Crystal record: Zr2MoS6 (C2/m)

This crystal was derived from Zr2TiS6 (C2/m) by replacing Ti by Mo.

Method
Our DFT code relaxed the cell in r2SCAN+rVV10, with our DFT code's soft PAW datasets, plane waves to 500 eV, Gaussian smearing of 0.1 eV. That geometry also served for the hybrid HSE06 (our DFT code).

Computing times, on virtual CPUs of a shared AMD EPYC server
Method | k-points | One run
r2SCAN+rVV10 (our DFT code) | 9×9×4 | 1.7 min on 2 CPUs
r2SCAN (our DFT code) | 9×9×4 | 3 min on 1 CPU
TASK (VASP) | 9×9×4 | not given
HSE06 (our DFT code) | 9×9×4 | 5.3 min on 12 CPUs
One run is the wall time to compute the 9-atom cell from scratch, at fixed geometry with those k-points, plus any analysis of its bands, orbitals and charges, which differs between methods.

A machine-learned potential finds that this structure, once disturbed, distorts and gains at least 24 meV per atom. r2SCAN+rVV10 tends to overstate a metal's moments. The formation energy's elemental references include the S8 molecule. HSE06 tends to make a metal's bands too wide and its moments too large, so a GGA is often nearer to measurement. The density of states is a broadened average over interpolated bands, and can be 20% or more from the value at the Fermi level itself. Bulk Zr2MoS6 was computed with parallel spins. At its relaxed geometry under rVV10, the lower of two antiparallel starts ends within 15 meV per magnetic atom, so the true order is left open. That test may not hold for r2SCAN+rVV10, which finds much larger moments.

Structure
The crystal is monoclinic (C2/m). Its primitive cell in JSON:
{"lattice_angstrom": [[0.0, -3.6286, 0.0], [-6.5489, 1.8143, -0.3231], [2.6485, 0.0, -8.0344]], "species": ["S", "S", "S", "S", "S", "S", "Mo", "Zr", "Zr"], "fractional": [[0.9766, 0.9532, 0.7015], [0.0234, 0.0468, 0.2985], [0.6943, 0.3887, 0.6402], [0.3057, 0.6113, 0.3598], [0.6307, 0.2614, 0.0174], [0.3693, 0.7386, 0.9826], [0.0, 0.0, 0.0], [0.6638, 0.3276, 0.326], [0.3362, 0.6724, 0.674]]}

Stability
At 0 K, r2SCAN+rVV10 finds no imaginary vibration at the zone centre.

Properties
Property | Method and value
Formation energy (eV/atom) | r2SCAN+rVV10 gives −1.445
Spin moment per atom (μB) | r2SCAN+rVV10 gives 0.22, HSE06 gives 0.22
Volume per atom (Å³) | r2SCAN+rVV10 gives 21.56
Density of states at E_F (states/eV per atom) | r2SCAN+rVV10 gives 0.34, HSE06 gives 0.18

It has no band gap in r2SCAN+rVV10, and the states at the Fermi level are mainly Mo d and S p. It has none in HSE06 either. LDA+SOC in the program VASP disagrees on the density of states at E_F, giving 0.70 states/eV per atom. Local-orbital LDA in the program SIESTA disagrees on the spin moment per atom, giving 0.00 μB.